Relaxed structures: Cd2B2O5

Biaxial strain was applied to Cd2B2O5 in the (010) plane. Positive strain is tensile. The atoms and the rest of the lattice relaxed, so that the only stress is the imposed one.

Cd2B2O5 (P-1), relaxed in PBE (Quantum ESPRESSO):
{"group": "P-1", "cell": {"a": 3.525, "b": 6.466, "c": 10.074, "alpha": 105.96, "beta": 91.56, "gamma": 91.14}, "sites": [["B", "2i", 0.3268, 0.3274, 0.1561], ["B", "2i", 0.3291, 0.8744, 0.6803], ["Cd", "2i", 0.2284, 0.347, 0.5927], ["Cd", "2i", 0.2476, 0.7767, 0.1247], ["O", "2i", 0.2129, 0.0801, 0.698], ["O", "2i", 0.2611, 0.2898, 0.0175], ["O", "2i", 0.2683, 0.705, 0.5642], ["O", "2i", 0.2747, 0.5252, 0.2478], ["O", "2i", 0.4634, 0.1537, 0.2026]]}

Cd2B2O5 (P-1), +0.5% biaxial strain in the (010) plane, relaxed in PBE (Quantum ESPRESSO):
{"group": "P-1", "cell": {"a": 3.542, "b": 6.435, "c": 10.124, "alpha": 106.1, "beta": 91.57, "gamma": 91.3}, "sites": [["B", "2i", 0.3282, 0.8748, 0.6806], ["B", "2i", 0.3284, 0.327, 0.1564], ["Cd", "2i", 0.2274, 0.3467, 0.5926], ["Cd", "2i", 0.2459, 0.7751, 0.1236], ["O", "2i", 0.2102, 0.081, 0.6987], ["O", "2i", 0.2634, 0.2893, 0.0182], ["O", "2i", 0.2697, 0.705, 0.5642], ["O", "2i", 0.2751, 0.5254, 0.248], ["O", "2i", 0.4657, 0.153, 0.2026]]}

Cd2B2O5 (P-1), +1% biaxial strain in the (010) plane, relaxed in PBE (Quantum ESPRESSO):
{"group": "P-1", "cell": {"a": 3.56, "b": 6.403, "c": 10.175, "alpha": 106.2, "beta": 91.57, "gamma": 91.46}, "sites": [["B", "2i", 0.3266, 0.8751, 0.6808], ["B", "2i", 0.3305, 0.3266, 0.1566], ["Cd", "2i", 0.2262, 0.3463, 0.5925], ["Cd", "2i", 0.2439, 0.7737, 0.1225], ["O", "2i", 0.206, 0.0816, 0.6993], ["O", "2i", 0.2659, 0.2886, 0.0188], ["O", "2i", 0.271, 0.7048, 0.5642], ["O", "2i", 0.2762, 0.5258, 0.248], ["O", "2i", 0.4688, 0.1523, 0.2026]]}

Cd2B2O5 (P-1), +1.5% biaxial strain in the (010) plane, relaxed in PBE (Quantum ESPRESSO):
{"group": "P-1", "cell": {"a": 3.578, "b": 6.371, "c": 10.225, "alpha": 106.29, "beta": 91.57, "gamma": 91.62}, "sites": [["B", "2i", 0.3252, 0.8755, 0.681], ["B", "2i", 0.3326, 0.3263, 0.1568], ["Cd", "2i", 0.225, 0.3459, 0.5924], ["Cd", "2i", 0.2418, 0.7724, 0.1214], ["O", "2i", 0.202, 0.0822, 0.6999], ["O", "2i", 0.2684, 0.2881, 0.0195], ["O", "2i", 0.2723, 0.7047, 0.5642], ["O", "2i", 0.2771, 0.5261, 0.248], ["O", "2i", 0.4717, 0.1516, 0.2026]]}

Cd2B2O5 (P-1), +1.5% biaxial strain in the (010) plane, other dimensions held, relaxed in PBE (Quantum ESPRESSO):
{"group": "P-1", "cell": {"a": 3.578, "b": 6.474, "c": 10.225, "alpha": 106.2, "beta": 91.57, "gamma": 91.14}, "sites": [["B", "2i", 0.3287, 0.327, 0.1564], ["B", "2i", 0.3322, 0.8742, 0.6801], ["Cd", "2i", 0.2265, 0.3478, 0.5938], ["Cd", "2i", 0.2451, 0.776, 0.1231], ["O", "2i", 0.2194, 0.0808, 0.6991], ["O", "2i", 0.2645, 0.2865, 0.0189], ["O", "2i", 0.2691, 0.7049, 0.5645], ["O", "2i", 0.2782, 0.5265, 0.2462], ["O", "2i", 0.4609, 0.1548, 0.2045]]}
